Relaxed structures: Mg2Au3Bi

Films of Mg2Au3Bi with (110) faces were cut to different thicknesses. Each has the bulk's composition, and bare surfaces. Indices refer to the conventional cell of the ordered crystal (P4/mmm). The in-plane lattice was held at the bulk's, and all atoms relaxed.

Mg2Au3Bi (P4/mmm), relaxed in PBEsol:
{"group": "P4/mmm", "cell": {"a": 3.324, "c": 10.483}, "sites": [["Au", "1c", 0.5, 0.5, 0], ["Au", "2h", 0.5, 0.5, 0.2939], ["Bi", "1b", 0, 0, 0.5], ["Mg", "2g", 0, 0, 0.1526]]}

The (110) surface of Mg2Au3Bi (P4/mmm), 4.7 Å film, relaxed in r2SCAN:
12
Lattice="10.6683 0 0 0 4.7136 0 0 0 15.3504" pbc="T T F"
Mg 1.631 2.357 6.424
Mg 9.037 2.357 6.424
Au 3.007 0 6.53
Au 7.661 0 6.53
Bi 5.334 2.357 6.614
Au 0 0 6.701
Au 0 2.357 8.649
Bi 5.334 0 8.736
Au 3.007 2.357 8.821
Au 7.661 2.357 8.821
Mg 1.631 0 8.927
Mg 9.037 0 8.927

The (110) surface of Mg2Au3Bi (P4/mmm), 4.7 Å film, relaxed in PBEsol:
12
Lattice="10.4831 0 0 0 4.7007 0 0 0 15.3504" pbc="T T F"
Mg 1.611 2.35 6.373
Mg 8.872 2.35 6.373
Au 3.009 0 6.616
Au 7.474 0 6.616
Bi 5.242 2.35 6.569
Au 0 0 6.711
Au 0 2.35 8.639
Au 3.009 2.35 8.734
Au 7.474 2.35 8.734
Bi 5.242 0 8.781
Mg 1.611 0 8.977
Mg 8.872 0 8.977

The (110) surface of Mg2Au3Bi (P4/mmm), 7.1 Å film, relaxed in r2SCAN:
18
Lattice="10.6683 0 0 0 4.7136 0 0 0 17.7008" pbc="T T F"
Bi 5.334 2.357 6.337
Au 3.131 0 6.56
Au 7.537 0 6.56
Mg 1.699 2.357 6.573
Mg 8.97 2.357 6.573
Au 0 0 6.704
Mg 1.697 0 8.85
Bi 5.334 0 8.85
Mg 8.971 0 8.85
Au 0 2.357 8.85
Au 3.3 2.357 8.85
Au 7.369 2.357 8.85
Au 0 0 10.997
Au 3.131 0 11.141
Au 7.537 0 11.141
Mg 1.699 2.357 11.128
Mg 8.97 2.357 11.128
Bi 5.334 2.357 11.364

The (110) surface of Mg2Au3Bi (P4/mmm), 7.1 Å film, relaxed in PBEsol:
18
Lattice="10.4831 0 0 0 4.7007 0 0 0 17.7008" pbc="T T F"
Bi 5.242 2.35 6.359
Au 3.112 0 6.582
Au 7.371 0 6.582
Mg 1.678 2.35 6.551
Mg 8.805 2.35 6.551
Au 0 0 6.679
Mg 1.663 0 8.85
Bi 5.242 0 8.85
Mg 8.82 0 8.85
Au 0 2.35 8.85
Au 3.264 2.35 8.85
Au 7.219 2.35 8.85
Au 0 0 11.022
Au 3.112 0 11.119
Au 7.371 0 11.119
Mg 1.678 2.35 11.15
Mg 8.805 2.35 11.15
Bi 5.242 2.35 11.342

The (110) surface of Mg2Au3Bi (P4/mmm), 9.4 Å film, relaxed in r2SCAN:
24
Lattice="10.6683 0 0 0 4.7136 0 0 0 20.0512" pbc="T T F"
Bi 5.334 2.357 6.432
Au 3.016 0 6.536
Au 7.652 0 6.536
Mg 1.642 2.357 6.54
Mg 9.026 2.357 6.54
Au 0 0 6.681
Bi 5.334 0 8.618
Au 0 2.357 8.83
Mg 1.644 0 8.904
Mg 9.025 0 8.904
Au 3.175 2.357 8.887
Au 7.493 2.357 8.887
Mg 1.644 2.357 11.147
Mg 9.025 2.357 11.147
Au 0 0 11.221
Au 3.175 0 11.164
Au 7.493 0 11.164
Bi 5.334 2.357 11.433
Au 0 2.357 13.37
Mg 1.642 0 13.511
Mg 9.026 0 13.511
Au 3.016 2.357 13.515
Au 7.652 2.357 13.515
Bi 5.334 0 13.62

The (110) surface of Mg2Au3Bi (P4/mmm), 9.4 Å film, relaxed in PBEsol:
24
Lattice="10.4831 0 0 0 4.7007 0 0 0 20.0512" pbc="T T F"
Bi 5.242 2.35 6.424
Mg 1.632 2.35 6.488
Mg 8.851 2.35 6.488
Au 3.033 0 6.6
Au 7.45 0 6.6
Au 0 0 6.709
Bi 5.242 0 8.736
Au 0 2.35 8.784
Au 3.166 2.35 8.8
Au 7.318 2.35 8.8
Mg 1.635 0 8.947
Mg 8.848 0 8.947
Mg 1.635 2.35 11.104
Mg 8.848 2.35 11.104
Au 0 0 11.267
Au 3.166 0 11.251
Au 7.318 0 11.251
Bi 5.242 2.35 11.315
Au 0 2.35 13.342
Au 3.033 2.35 13.451
Au 7.45 2.35 13.451
Mg 1.632 0 13.563
Bi 5.242 0 13.627
Mg 8.851 0 13.563
